Relaxed structures: Cr2Pd2AgAu3

In Cr2Pd2AgAu3, every Pd atom was replaced by Ni or Pt. Each began in the structure of Cr2Pd2AgAu3, and the atoms and the lattice relaxed within its symmetry.

Cr2Pd2AgAu3 (Fmmm), spin-polarized, relaxed in BEEF-vdW (VASP):
{"group": "Fmmm", "cell": {"a": 8.095, "b": 8.203, "c": 8.241}, "sites": [["Ag", "4b", 0, 0, 0.5], ["Au", "4a", 0, 0, 0], ["Au", "8d", 0.25, 0, 0.25], ["Cr", "8c", 0, 0.25, 0.25], ["Pd", "8e", 0.25, 0.25, 0]]}

Cr2Pd2AgAu3 (Fmmm), spin-polarized, relaxed in r2SCAN+rVV10 (our DFT code):
{"group": "Fmmm", "cell": {"a": 7.889, "b": 8.026, "c": 8.036}, "sites": [["Ag", "4b", 0, 0, 0.5], ["Au", "4a", 0, 0, 0], ["Au", "8e", 0.25, 0.25, 0], ["Cr", "8c", 0, 0.25, 0.25], ["Pd", "8d", 0.25, 0, 0.25]]}

Cr2Pd2AgAu3 (Fmmm), spin-polarized, relaxed in HSE06 (our DFT code):
{"group": "Fmmm", "cell": {"a": 7.927, "b": 8.044, "c": 8.232}, "sites": [["Ag", "4b", 0, 0, 0.5], ["Au", "4a", 0, 0, 0], ["Au", "8e", 0.25, 0.25, 0], ["Cr", "8c", 0, 0.25, 0.25], ["Pd", "8d", 0.25, 0, 0.25]]}

Cr2Ni2AgAu3 (Fmmm), spin-polarized, relaxed in PBEsol (our DFT code):
{"group": "Fmmm", "cell": {"a": 7.627, "b": 7.774, "c": 7.834}, "sites": [["Ag", "4b", 0, 0, 0.5], ["Au", "4a", 0, 0, 0], ["Au", "8c", 0, 0.25, 0.25], ["Cr", "8d", 0.25, 0, 0.25], ["Ni", "8e", 0.25, 0.25, 0]]}

Cr2Ni2AgAu3 (Fmmm), spin-polarized, relaxed in BEEF-vdW (VASP):
{"group": "Fmmm", "cell": {"a": 7.766, "b": 8.05, "c": 8.118}, "sites": [["Ag", "4b", 0, 0, 0.5], ["Au", "4a", 0, 0, 0], ["Au", "8c", 0, 0.25, 0.25], ["Cr", "8d", 0.25, 0, 0.25], ["Ni", "8e", 0.25, 0.25, 0]]}

Cr2Ni2AgAu3 (Fmmm), spin-polarized, relaxed in r2SCAN+rVV10 (our DFT code):
{"group": "Fmmm", "cell": {"a": 7.617, "b": 7.848, "c": 7.909}, "sites": [["Ag", "4b", 0, 0, 0.5], ["Au", "4a", 0, 0, 0], ["Au", "8c", 0, 0.25, 0.25], ["Cr", "8d", 0.25, 0, 0.25], ["Ni", "8e", 0.25, 0.25, 0]]}

Cr2Ni2AgAu3 (Fmmm), spin-polarized, relaxed in HSE06 (our DFT code) (doubtful):
{"group": "Fmmm", "cell": {"a": 7.752, "b": 8.02, "c": 8.229}, "sites": [["Ag", "4b", 0, 0, 0.5], ["Au", "4a", 0, 0, 0], ["Au", "8c", 0, 0.25, 0.25], ["Cr", "8d", 0.25, 0, 0.25], ["Ni", "8e", 0.25, 0.25, 0]]}

Cr2Pt2AgAu3 (Fmmm), spin-polarized, relaxed in PBEsol (our DFT code):
{"group": "Fmmm", "cell": {"a": 7.854, "b": 7.925, "c": 8.048}, "sites": [["Ag", "4b", 0, 0, 0.5], ["Au", "4a", 0, 0, 0], ["Au", "8e", 0.25, 0.25, 0], ["Cr", "8c", 0, 0.25, 0.25], ["Pt", "8d", 0.25, 0, 0.25]]}

Cr2Pt2AgAu3 (Fmmm), spin-polarized, relaxed in BEEF-vdW (VASP):
{"group": "Fmmm", "cell": {"a": 8.061, "b": 8.133, "c": 8.306}, "sites": [["Ag", "4b", 0, 0, 0.5], ["Au", "4a", 0, 0, 0], ["Au", "8e", 0.25, 0.25, 0], ["Cr", "8c", 0, 0.25, 0.25], ["Pt", "8d", 0.25, 0, 0.25]]}

Cr2Pt2AgAu3 (Fmmm), spin-polarized, relaxed in r2SCAN+rVV10 (our DFT code):
{"group": "Fmmm", "cell": {"a": 7.888, "b": 7.949, "c": 8.121}, "sites": [["Ag", "4b", 0, 0, 0.5], ["Au", "4a", 0, 0, 0], ["Au", "8e", 0.25, 0.25, 0], ["Cr", "8c", 0, 0.25, 0.25], ["Pt", "8d", 0.25, 0, 0.25]]}

Cr2Pt2AgAu3 (Fmmm), spin-polarized, relaxed in HSE06 (our DFT code):
{"group": "Fmmm", "cell": {"a": 7.926, "b": 7.965, "c": 8.27}, "sites": [["Ag", "4b", 0, 0, 0.5], ["Au", "4a", 0, 0, 0], ["Au", "8e", 0.25, 0.25, 0], ["Cr", "8c", 0, 0.25, 0.25], ["Pt", "8d", 0.25, 0, 0.25]]}

Cr2Ni2AgAu3 (Fmmm), held on the lattice of Cr2Pd2AgAu3, spin-polarized, relaxed in r2SCAN (our DFT code):
{"group": "Fmmm", "cell": {"a": 7.935, "b": 8.074, "c": 8.075}, "sites": [["Ag", "4b", 0, 0, 0.5], ["Au", "4a", 0, 0, 0], ["Au", "8d", 0.25, 0, 0.25], ["Cr", "8c", 0, 0.25, 0.25], ["Ni", "8e", 0.25, 0.25, 0]]}

Cr2Ni2AgAu3 (Fmmm), held on the lattice of Cr2Pd2AgAu3, spin-polarized, relaxed in PBEsol (our DFT code):
{"group": "Fmmm", "cell": {"a": 7.845, "b": 7.968, "c": 7.984}, "sites": [["Ag", "4b", 0, 0, 0.5], ["Au", "4a", 0, 0, 0], ["Au", "8e", 0.25, 0.25, 0], ["Cr", "8c", 0, 0.25, 0.25], ["Ni", "8d", 0.25, 0, 0.25]]}

Cr2Ni2AgAu3 (Fmmm), held on the lattice of Cr2Pd2AgAu3, spin-polarized, relaxed in BEEF-vdW (VASP):
{"group": "Fmmm", "cell": {"a": 8.095, "b": 8.203, "c": 8.241}, "sites": [["Ag", "4b", 0, 0, 0.5], ["Au", "4a", 0, 0, 0], ["Au", "8d", 0.25, 0, 0.25], ["Cr", "8c", 0, 0.25, 0.25], ["Ni", "8e", 0.25, 0.25, 0]]}

Cr2Ni2AgAu3 (Fmmm), held on the lattice of Cr2Pd2AgAu3, spin-polarized, relaxed in r2SCAN+rVV10 (our DFT code):
{"group": "Fmmm", "cell": {"a": 7.89, "b": 8.026, "c": 8.036}, "sites": [["Ag", "4b", 0, 0, 0.5], ["Au", "4a", 0, 0, 0], ["Au", "8e", 0.25, 0.25, 0], ["Cr", "8c", 0, 0.25, 0.25], ["Ni", "8d", 0.25, 0, 0.25]]}

Cr2Ni2AgAu3 (Fmmm), held on the lattice of Cr2Pd2AgAu3, spin-polarized, relaxed in HSE06 (our DFT code) (doubtful):
{"group": "Fmmm", "cell": {"a": 7.93, "b": 8.048, "c": 8.232}, "sites": [["Ag", "4b", 0, 0, 0.5], ["Au", "4a", 0, 0, 0], ["Au", "8e", 0.25, 0.25, 0], ["Cr", "8c", 0, 0.25, 0.25], ["Ni", "8d", 0.25, 0, 0.25]]}
